Relaxed structures: K3AuSe2

In K3AuSe2, a fraction x of the Se atoms was replaced by S. Every composition used one cell of 12 atoms with 4 of these sites, and the atoms and the lattice relaxed.

K3AuSe2 (R-3c), relaxed in LDA (SIESTA):
{"group": "R-3c", "cell": {"a": 8.674, "c": 17.638}, "sites": [["Au", "6b", 0, 0, 0], ["K", "18e", 0, 0.2947, 0.25], ["Se", "12c", 0, 0, 0.1385]]}

K6Au2Se3S (R3), relaxed in PBEsol (our DFT code):
{"group": "R3", "cell": {"a": 8.81, "c": 17.818}, "sites": [["Au", "3a", 0, 0, 0.0038], ["Au", "3a", 0, 0, 0.5006], ["K", "9b", 0.0021, 0.287, 0.2471], ["K", "9b", 0.0062, 0.7092, 0.7507], ["S", "3a", 0, 0, 0.1332], ["Se", "3a", 0, 0, 0.3651], ["Se", "3a", 0, 0, 0.6361], ["Se", "3a", 0, 0, 0.8679]]}

K3AuSeS (R3c), relaxed in PBEsol (our DFT code):
{"group": "R3c", "cell": {"a": 8.733, "c": 17.709}, "sites": [["Au", "6a", 0, 0, 0.0043], ["K", "18b", 0.0079, 0.2914, 0.2479], ["S", "6a", 0, 0, 0.1342], ["Se", "6a", 0, 0, 0.3678]]}

K3AuSeS (R3c), relaxed in LDA (SIESTA):
{"group": "R3c", "cell": {"a": 8.547, "c": 17.399}, "sites": [["Au", "6a", 0, 0, 0.0046], ["K", "18b", 0.0073, 0.294, 0.248], ["S", "6a", 0, 0, 0.1371], ["Se", "6a", 0, 0, 0.3642]]}

K6Au2SeS3 (R3), relaxed in PBEsol (our DFT code):
{"group": "R3", "cell": {"a": 8.656, "c": 17.57}, "sites": [["Au", "3a", 0, 0, 0.0039], ["Au", "3a", 0, 0, 0.5003], ["K", "9b", 0.001, 0.7105, 0.7473], ["K", "9b", 0.0065, 0.2856, 0.2506], ["S", "3a", 0, 0, 0.1346], ["S", "3a", 0, 0, 0.3692], ["S", "3a", 0, 0, 0.6315], ["Se", "3a", 0, 0, 0.8666]]}

K3AuS2 (R-3c), relaxed in PBEsol (our DFT code):
{"group": "R-3c", "cell": {"a": 8.579, "c": 17.438}, "sites": [["Au", "6b", 0, 0, 0], ["K", "18e", 0, 0.2845, 0.25], ["S", "12c", 0, 0, 0.1319]]}

K3AuS2 (R-3c), relaxed in LDA (SIESTA):
{"group": "R-3c", "cell": {"a": 8.411, "c": 17.127}, "sites": [["Au", "6b", 0, 0, 0], ["K", "18e", 0, 0.2875, 0.25], ["S", "12c", 0, 0, 0.1347]]}
